Relaxed structures from a DFT study of B on As's site in GaAs (F-43m)

They can include metastable forms and reference structures, such as a clean host or a free molecule. Learned potentials proposed many of the starting structures, and made any amorphous part.

A periodic cell (As26BGa27, charge -2), relaxed in r2SCAN:
54
Lattice="-8.502 0 8.502 0 8.502 8.502 -8.502 8.502 0" pbc="T T T"
Ga -5.666 2.84 2.834
Ga -8.515 5.689 2.848
Ga -11.316 8.491 2.848
As -7.069 7.128 4.211
As -9.885 9.941 4.218
As -4.247 4.266 4.251
Ga -8.516 8.489 5.646
Ga -8.499 2.838 5.706
Ga -5.695 5.683 5.662
Ga -14.152 8.491 5.689
Ga -11.336 11.326 5.664
As -7.038 4.214 7.124
As -9.908 7.067 7.092
As -4.245 7.092 7.077
As -12.779 9.941 7.117
As -7.088 9.92 7.074
As -9.92 12.766 7.08
Ga -11.299 2.838 8.5
Ga -8.497 5.628 8.503
Ga -14.152 5.69 8.485
Ga -11.352 8.489 8.486
Ga -5.667 8.506 8.498
Ga -8.501 11.343 8.498
Ga -11.33 14.187 8.523
Ga -16.782 8.711 8.724
Ga -14.356 11.127 8.699
As -12.788 7.128 9.933
As -7.081 7.079 9.92
As -9.924 9.919 9.913
As -4.242 9.918 9.923
B -15.588 9.959 9.914
As -12.782 12.721 9.881
As -7.082 12.765 9.917
As -9.88 15.63 9.906
As -9.879 4.215 9.959
Ga -14.391 8.717 11.108
Ga -16.807 11.128 11.14
Ga -11.338 5.683 11.307
Ga -8.501 8.506 11.336
Ga -11.364 11.343 11.339
Ga -14.166 14.133 11.336
As -12.796 9.889 12.705
As -15.622 12.72 12.717
As -9.923 7.092 12.757
As -7.077 9.918 12.762
As -9.912 12.735 12.757
As -12.754 15.571 12.75
Ga -14.164 11.343 14.134
Ga -11.335 8.549 14.167
Ga -16.978 14.185 14.171
Ga -11.332 14.157 14.171
As -9.87 9.885 15.634
As -12.748 12.736 15.588
As -15.598 15.628 15.624

A periodic cell (As26BGa27), relaxed in r2SCAN:
54
Lattice="-8.502 0 8.502 0 8.502 8.502 -8.502 8.502 0" pbc="T T T"
Ga -2.674 2.667 0.023
Ga -5.689 5.689 0.005
Ga -11.306 8.452 2.881
Ga -3.218 6.069 2.994
Ga -8.229 11.074 3.237
As -4.236 4.234 4.17
As -7.158 7.196 4.185
As -9.923 9.804 4.42
Ga -5.67 5.753 5.536
Ga -11.296 5.63 5.735
Ga -14.156 8.501 5.676
Ga -11.341 11.364 5.705
Ga -8.503 14.187 5.71
Ga -8.511 8.385 5.844
Ga -5.551 11.323 5.829
As -6.998 4.248 6.924
As -4.254 7.086 7.032
As -12.804 9.963 7.108
As -9.921 12.77 7.103
As -7.064 9.893 7.157
As -9.915 6.954 7.274
Ga -8.329 5.5 8.525
Ga -2.855 5.692 8.498
Ga -11.374 8.539 8.508
Ga -5.636 8.461 8.532
Ga -8.508 11.336 8.516
Ga -5.885 2.75 8.589
Ga -16.9 8.706 8.612
B -15.933 10.283 9.656
As -9.151 3.466 9.767
As -13.033 7.362 9.897
As -9.944 9.94 9.926
As -12.808 12.738 9.862
As -7.107 12.776 9.921
As -9.91 15.639 9.877
As -7.046 7.032 9.961
As -4.2 9.873 9.953
Ga -14.705 9.013 11.146
Ga -8.494 8.514 11.281
Ga -5.684 11.318 11.269
Ga -11.395 11.372 11.324
Ga -8.554 14.206 11.325
Ga -14.109 14.139 11.377
As -9.899 7.072 12.697
As -12.869 9.949 12.681
As -7.063 9.898 12.713
As -9.939 12.757 12.731
As -12.715 15.551 12.821
As -15.46 12.759 12.918
Ga -11.406 8.512 14.063
Ga -8.505 11.326 14.099
As -9.905 9.823 15.446
As -15.606 15.648 15.618
As -12.624 12.735 15.759

A periodic cell (As63BGa64, charge -2), relaxed in r2SCAN:
128
Lattice="-11.336 0 11.336 0 11.336 11.336 -11.336 11.336 0" pbc="T T T"
Ga -5.658 2.829 2.831
Ga -8.506 5.678 2.829
Ga -11.342 8.531 2.84
Ga -14.134 11.324 2.841
As -7.085 7.092 4.25
As -9.892 9.962 4.201
As -12.705 12.774 4.203
As -4.242 4.251 4.25
Ga -8.523 8.527 5.64
Ga -11.343 11.323 5.632
Ga -14.143 14.146 5.64
Ga -8.505 2.829 5.679
Ga -11.341 5.669 5.675
Ga -5.672 5.664 5.664
Ga -16.999 11.327 5.673
As -7.085 4.25 7.093
As -9.91 7.082 7.083
As -4.25 7.082 7.085
As -12.75 9.917 7.081
As -7.084 9.918 7.075
As -9.924 12.748 7.069
As -15.586 12.757 7.084
As -12.753 15.586 7.074
Ga -11.34 2.833 8.536
Ga -8.525 5.639 8.529
Ga -11.341 8.49 8.497
Ga -5.67 8.504 8.503
Ga -19.831 11.323 8.539
Ga -14.175 11.327 8.497
Ga -8.507 11.337 8.489
Ga -17.031 14.146 8.528
Ga -11.334 14.164 8.49
Ga -14.166 16.999 8.505
As -12.75 7.074 9.922
As -7.084 7.074 9.917
As -15.591 9.917 9.922
As -9.918 9.911 9.915
As -4.242 9.917 9.918
As -12.755 12.75 9.916
As -7.082 12.746 9.916
As -15.597 15.587 9.918
As -9.92 15.587 9.915
As -12.752 18.429 9.919
As -9.892 4.198 9.965
As -18.468 12.776 9.966
Ga -14.136 2.833 11.332
Ga -11.34 5.626 11.331
Ga -16.997 5.669 11.33
Ga -19.831 8.533 11.329
Ga -14.175 8.491 11.331
Ga -8.505 8.486 11.339
Ga -17.039 11.325 11.328
Ga -11.339 11.328 11.333
Ga -5.656 11.336 11.341
Ga -14.181 14.165 11.337
Ga -8.498 14.17 11.332
Ga -11.333 17.012 11.338
Ga -17.032 16.975 11.359
Ga -14.143 19.863 11.357
Ga -20.047 13.954 11.547
Ga -22.458 11.545 11.551
As -15.602 12.749 12.748
As -18.466 15.533 12.729
As -15.586 18.418 12.743
As -12.703 21.297 12.727
As -12.706 4.198 12.778
As -15.588 7.082 12.762
As -9.919 7.065 12.753
As -12.757 9.911 12.754
As -7.081 9.911 12.753
As -18.469 9.963 12.779
As -4.235 12.748 12.757
B -21.254 12.756 12.752
As -9.919 12.751 12.752
As -12.756 15.588 12.752
As -7.083 15.588 12.752
As -9.919 18.433 12.751
Ga -20.052 11.546 13.955
Ga -22.46 13.953 13.958
Ga -14.142 5.639 14.147
Ga -17.031 8.527 14.148
Ga -11.332 8.487 14.166
Ga -14.182 11.337 14.164
Ga -8.499 11.328 14.173
Ga -17.036 14.169 14.175
Ga -11.34 14.17 14.173
Ga -19.833 16.963 14.175
Ga -14.176 17.006 14.175
Ga -16.998 19.827 14.175
As -18.469 12.724 15.538
As -21.279 15.533 15.539
As -12.754 7.074 15.588
As -15.596 9.917 15.586
As -9.919 9.911 15.591
As -12.755 12.746 15.589
As -7.083 12.75 15.589
As -15.59 15.578 15.584
As -9.918 15.588 15.589
As -18.424 18.411 15.584
As -12.749 18.42 15.584
As -15.583 21.253 15.584
Ga -14.168 8.504 17.001
Ga -11.33 11.336 17.016
Ga -17.031 11.357 16.975
Ga -19.833 14.169 16.97
Ga -14.175 14.168 17.009
Ga -22.649 16.974 16.975
Ga -17.003 16.998 17.004
Ga -19.833 19.827 17.01
Ga -14.17 19.832 17.004
As -12.753 9.917 18.429
As -15.587 12.741 18.421
As -9.914 12.748 18.437
As -18.424 15.579 18.416
As -12.75 15.577 18.426
As -21.264 18.418 18.421
As -15.586 18.415 18.421
As -18.423 21.253 18.426
Ga -17 14.169 19.832
Ga -19.833 17.005 19.831
Ga -14.17 16.997 19.839
Ga -17.003 19.831 19.838
Ga -14.142 11.356 19.865
Ga -22.65 19.864 19.865
As -12.704 12.723 21.303
As -15.582 15.577 21.258
As -18.424 18.42 21.258
As -21.282 21.298 21.305

A periodic cell (As26BGa27, charge -2), relaxed in HSE06:
54
Lattice="-8.502 0 8.502 0 8.502 8.502 -8.502 8.502 0" pbc="T T T"
Ga -11.304 8.486 2.845
Ga -8.516 5.7 2.85
As -4.253 4.262 4.247
As -7.051 7.129 4.208
As -9.89 9.95 4.221
Ga -8.514 8.486 5.634
Ga -8.505 2.842 5.717
Ga -5.692 5.682 5.663
Ga -14.155 8.485 5.7
Ga -11.334 11.333 5.667
As -7.029 4.215 7.126
As -9.909 7.075 7.089
As -4.247 7.096 7.08
As -12.777 9.948 7.113
As -7.084 9.92 7.062
As -9.912 12.767 7.087
Ga -11.287 2.842 8.496
Ga -8.505 5.62 8.496
Ga -14.151 5.699 8.484
Ga -11.362 8.486 8.487
Ga -5.67 8.508 8.504
Ga -8.495 11.335 8.503
Ga -11.335 14.183 8.523
Ga -16.782 8.713 8.724
Ga -14.357 11.126 8.697
As -12.791 7.129 9.946
As -7.082 7.065 9.918
As -9.935 9.92 9.918
As -4.228 9.92 9.92
B -15.588 9.959 9.914
As -12.788 12.719 9.873
As -7.084 12.778 9.918
As -9.877 15.628 9.887
As -9.877 4.215 9.971
Ga -14.391 8.719 11.108
Ga -16.808 11.125 11.141
Ga -11.338 5.682 11.31
Ga -8.495 8.508 11.332
Ga -11.375 11.346 11.343
Ga -5.671 11.335 11.33
Ga -14.16 14.128 11.342
As -12.797 9.878 12.704
As -15.631 12.719 12.711
As -9.92 7.096 12.754
As -7.08 9.921 12.775
As -9.909 12.735 12.752
As -12.751 15.578 12.752
Ga -14.161 11.346 14.123
Ga -11.336 8.546 14.167
Ga -16.977 14.183 14.168
Ga -11.331 14.154 14.171
As -9.87 9.872 15.634
As -12.752 12.734 15.591
As -15.616 15.628 15.628

A periodic cell (As26BGa27, charge -1, net moment 1 μB), relaxed in HSE06:
54
Lattice="-8.502 0 8.502 0 8.502 8.502 -8.502 8.502 0" pbc="T T T"
Ga -5.674 2.837 2.842
Ga -11.32 8.501 2.85
Ga -8.517 5.689 2.857
As -7.07 7.116 4.225
As -9.887 9.933 4.227
As -4.255 4.257 4.258
Ga -8.509 2.837 5.715
Ga -2.838 2.843 5.677
Ga -11.336 5.658 5.68
Ga -5.693 5.684 5.676
Ga -14.165 8.499 5.698
Ga -8.511 8.498 5.658
As -7.052 4.211 7.134
As -9.918 7.072 7.097
As -4.251 7.087 7.089
As -12.787 9.931 7.131
As -7.088 9.919 7.085
As -9.921 12.759 7.095
Ga -11.304 2.837 8.507
Ga -8.507 5.642 8.511
Ga -14.159 5.688 8.499
Ga -11.355 8.497 8.506
Ga -5.673 8.508 8.51
Ga -8.503 11.341 8.512
Ga -11.339 14.188 8.53
Ga -16.792 8.708 8.726
Ga -14.371 11.159 8.716
As -12.79 7.117 9.946
As -7.086 7.075 9.93
B -15.591 9.929 9.926
As -9.928 9.918 9.929
As -4.247 9.916 9.929
As -12.79 12.715 9.9
As -7.087 12.76 9.929
As -9.888 15.617 9.913
As -9.883 4.21 9.964
Ga -14.387 8.712 11.13
Ga -16.802 11.159 11.147
Ga -11.34 5.684 11.323
Ga -8.505 8.507 11.345
Ga -11.368 11.343 11.354
Ga -14.167 14.15 11.351
As -12.798 9.881 12.719
As -15.62 12.716 12.728
As -9.927 7.087 12.766
As -7.086 9.916 12.772
As -9.918 12.734 12.767
As -12.752 15.576 12.765
Ga -14.164 11.343 14.148
Ga -11.34 8.545 14.178
Ga -16.987 14.188 14.179
As -9.877 9.874 15.643
As -12.751 12.734 15.599
As -15.605 15.616 15.632

A periodic cell (As26BGa27), relaxed in HSE06:
54
Lattice="-8.502 0 8.502 0 8.502 8.502 -8.502 8.502 0" pbc="T T T"
Ga -11.298 8.443 2.874
Ga -3.231 6.082 3.008
Ga -8.244 11.081 3.234
As -4.237 4.231 4.175
As -7.137 7.208 4.175
As -9.924 9.796 4.422
Ga -5.668 5.759 5.535
Ga -11.294 5.633 5.734
Ga -14.155 8.498 5.684
Ga -11.337 11.36 5.708
Ga -8.502 14.18 5.711
Ga -8.507 8.373 5.838
Ga -5.539 11.321 5.822
As -6.98 4.25 6.92
As -4.259 7.09 7.037
As -7.066 9.897 7.144
As -12.805 9.97 7.114
As -9.921 12.769 7.112
As -9.914 6.955 7.279
Ga -8.319 5.497 8.516
Ga -14.187 5.694 8.504
Ga -2.857 5.695 8.501
Ga -11.381 8.532 8.509
Ga -5.641 8.468 8.533
Ga -2.675 11.159 8.513
Ga -8.505 11.332 8.522
Ga -5.89 2.75 8.589
Ga -16.902 8.711 8.614
B -15.937 10.285 9.661
As -9.162 3.472 9.76
As -12.805 12.73 9.848
As -13.044 7.369 9.905
As -9.958 9.941 9.928
As -7.11 12.791 9.921
As -9.899 15.637 9.866
As -7.046 7.028 9.96
As -4.198 9.875 9.955
Ga -14.699 9.018 11.148
Ga -8.494 8.517 11.276
Ga -5.69 11.32 11.267
Ga -11.404 11.372 11.331
Ga -8.552 14.215 11.335
Ga -14.102 14.13 11.371
As -9.895 7.073 12.699
As -12.871 9.932 12.676
As -7.066 9.898 12.722
As -9.937 12.753 12.732
As -12.717 15.554 12.818
As -15.456 12.755 12.915
Ga -11.409 8.506 14.063
Ga -8.505 11.328 14.112
As -9.904 9.809 15.443
As -15.616 15.65 15.623
As -12.622 12.738 15.758

A periodic cell (As26BGa27, charge -2), relaxed in DD-RSH-CAM:
54
Lattice="-8.502 0 8.502 0 8.502 8.502 -8.502 8.502 0" pbc="T T T"
Ga -11.302 8.486 2.845
Ga -8.516 5.702 2.85
As -4.253 4.264 4.246
As -7.047 7.13 4.207
As -9.891 9.954 4.222
Ga -8.514 8.486 5.632
Ga -8.504 2.841 5.72
Ga -2.833 2.833 5.667
Ga -5.692 5.682 5.663
Ga -14.155 8.485 5.702
As -7.023 4.214 7.126
As -9.908 7.074 7.09
As -4.247 7.097 7.079
As -7.084 9.92 7.06
As -12.777 9.953 7.113
As -9.912 12.768 7.087
Ga -11.284 2.841 8.496
Ga -8.504 5.617 8.497
Ga -14.151 5.701 8.484
Ga -11.363 8.486 8.487
Ga -5.67 8.508 8.504
Ga -8.495 11.335 8.503
Ga -11.334 14.184 8.522
Ga -16.781 8.713 8.725
Ga -14.356 11.125 8.697
As -7.082 7.064 9.918
As -9.937 9.921 9.917
As -4.226 9.921 9.92
B -15.588 9.96 9.914
As -12.788 12.718 9.868
As -7.084 12.78 9.918
As -9.876 15.629 9.883
As -9.876 4.215 9.976
As -12.792 7.131 9.951
Ga -14.392 8.719 11.108
Ga -16.809 11.124 11.142
Ga -11.338 5.682 11.31
Ga -8.495 8.508 11.332
Ga -11.378 11.345 11.343
Ga -5.672 11.335 11.33
Ga -14.161 14.125 11.342
As -12.799 9.873 12.702
As -15.637 12.718 12.711
As -9.92 7.096 12.755
As -7.08 9.921 12.777
As -9.909 12.733 12.752
As -12.752 15.578 12.751
Ga -14.161 11.346 14.121
Ga -11.336 8.546 14.167
Ga -16.978 14.184 14.168
Ga -11.331 14.154 14.171
As -9.868 9.867 15.636
As -12.752 12.733 15.592
As -15.62 15.63 15.629

A periodic cell (As26BGa27, charge -1, net moment 1 μB), relaxed in DD-RSH-CAM:
54
Lattice="-8.502 0 8.502 0 8.502 8.502 -8.502 8.502 0" pbc="T T T"
Ga -5.675 2.837 2.841
Ga -11.318 8.501 2.85
Ga -8.518 5.691 2.857
As -7.066 7.117 4.224
As -9.886 9.938 4.226
As -4.256 4.258 4.258
Ga -8.509 2.837 5.718
Ga -2.838 2.844 5.677
Ga -11.336 5.658 5.68
Ga -5.693 5.684 5.676
Ga -14.164 8.499 5.7
Ga -8.512 8.498 5.657
As -7.047 4.211 7.134
As -9.917 7.072 7.098
As -4.251 7.088 7.089
As -12.788 9.937 7.132
As -7.088 9.919 7.084
As -9.92 12.76 7.096
Ga -11.301 2.836 8.507
Ga -8.507 5.639 8.511
Ga -14.158 5.69 8.499
Ga -11.356 8.497 8.506
Ga -5.673 8.508 8.51
Ga -8.503 11.341 8.513
Ga -11.339 14.188 8.528
Ga -16.791 8.706 8.726
Ga -14.371 11.159 8.717
As -12.791 7.118 9.95
As -7.087 7.074 9.93
B -15.591 9.928 9.927
As -9.929 9.919 9.929
As -4.246 9.917 9.929
As -12.79 12.716 9.896
As -7.088 12.763 9.929
As -9.888 15.618 9.909
As -9.883 4.209 9.969
Ga -14.387 8.71 11.13
Ga -16.801 11.159 11.147
Ga -11.34 5.684 11.324
Ga -8.505 8.507 11.345
Ga -11.371 11.343 11.355
Ga -14.167 14.147 11.351
As -12.8 9.876 12.717
As -15.624 12.716 12.727
As -9.927 7.087 12.767
As -7.087 9.916 12.773
As -9.918 12.733 12.767
As -12.753 15.577 12.765
Ga -14.164 11.343 14.145
Ga -11.34 8.545 14.178
Ga -16.988 14.188 14.179
As -9.875 9.869 15.645
As -12.752 12.732 15.599
As -15.609 15.617 15.633

A periodic cell (As26BGa27), relaxed in DD-RSH-CAM:
54
Lattice="-8.502 0 8.502 0 8.502 8.502 -8.502 8.502 0" pbc="T T T"
Ga -2.672 2.66 0.018
Ga -8.551 5.716 2.834
Ga -11.297 8.443 2.875
Ga -3.215 6.066 2.979
Ga -8.239 11.077 3.248
As -4.227 4.228 4.164
As -7.131 7.215 4.17
As -9.929 9.793 4.43
Ga -5.66 5.759 5.522
Ga -11.293 5.633 5.735
Ga -14.153 8.497 5.685
Ga -11.339 11.362 5.709
Ga -8.502 14.183 5.713
Ga -8.509 8.366 5.842
Ga -5.532 11.321 5.825
As -6.976 4.255 6.916
As -4.26 7.091 7.035
As -7.065 9.896 7.14
As -12.808 9.974 7.117
As -9.92 12.769 7.113
As -9.916 6.949 7.29
Ga -8.323 5.493 8.524
Ga -14.186 5.696 8.504
Ga -2.857 5.696 8.5
Ga -11.383 8.531 8.509
Ga -5.642 8.467 8.535
Ga -8.504 11.331 8.521
Ga -8.403 0.212 8.615
Ga -5.894 2.753 8.59
B -15.947 10.295 9.664
As -9.168 3.477 9.777
As -12.806 12.729 9.844
As -13.049 7.374 9.907
As -9.961 9.943 9.928
As -7.112 12.793 9.921
As -9.898 15.638 9.862
As -7.048 7.028 9.963
As -4.198 9.876 9.956
Ga -14.702 9.021 11.139
Ga -8.495 8.518 11.275
Ga -5.692 11.32 11.265
Ga -11.408 11.371 11.332
Ga -14.101 14.129 11.371
As -9.892 7.064 12.689
As -12.878 9.925 12.671
As -7.066 9.898 12.724
As -9.937 12.753 12.73
As -12.717 15.553 12.818
As -15.452 12.76 12.923
Ga -11.409 8.499 14.052
Ga -8.505 11.328 14.115
As -9.908 9.805 15.44
As -15.619 15.654 15.626
As -12.616 12.74 15.766
